Ta2I2F11 (C2)

Ta2I2F11 was built from Sb2I2F11 (C2) by replacing Sb by Ta.

The geometry is from r2SCAN+D3(BJ) (VASP, 520 eV cutoff) under symmetry constraints. Values from rev-vdW-DF2 (Quantum ESPRESSO) follow a separate relaxation.

Computing times, on virtual CPUs of a shared AMD EPYC server
Method | k-points | One run
r2SCAN+D3(BJ) (VASP) | 4×4×6 | not given
r2SCAN+D3(BJ) (GPAW) | 4×4×6 | 20 min on 8 CPUs
rev-vdW-DF2 (Quantum ESPRESSO) | 4×4×6 | not given
r2SCAN (GPAW) | 4×4×6 | 21 min on 8 CPUs
One run is the wall time to compute the 15-atom cell from scratch, at fixed geometry with those k-points, plus any analysis of its bands, orbitals and charges, which differs between methods.

The formation energy's elemental references include the I2 molecule. The density of states is a broadened average over interpolated bands, and can be 20% or more from the value at the Fermi level itself.

Method | Formation energy (eV/atom) | Volume per atom (Å³) | Density of states within 0.4 eV of E_F (states/eV per atom)
r2SCAN+D3(BJ) | −2.921 | 17.51 | 0.16
rev-vdW-DF2 | −2.785 | 18.31 | 0.19

It has no band gap in r2SCAN+D3(BJ), and the states at the Fermi level are mainly I p. In GPAW, r2SCAN+D3(BJ) gives a volume per atom of 18.03 Å³. Local-orbital vdW-DF2 in the program SIESTA has no result, as its relaxation didn't settle in 14 steps.

{"space_group": "C2 (No. 5)", "abc_angstrom": [13.296, 8.467, 4.92], "angles": [90, 108.45, 90], "sites": [["F", "4c", 0.101, 0.3027, 0.2862], ["F", "4c", 0.1039, 0.6108, 0.1298], ["F", "2b", 0, 0.5123, 0.5], ["F", "4c", 0.2922, 0.4894, 0.4617], ["F", "4c", 0.3069, 0.8849, 0.1715], ["F", "4c", 0.3265, 0.1879, 0.3226], ["Ta", "4c", 0.1518, 0.4955, 0.4737], ["I", "4c", 0.4374, 0.4905, 0.1593]]}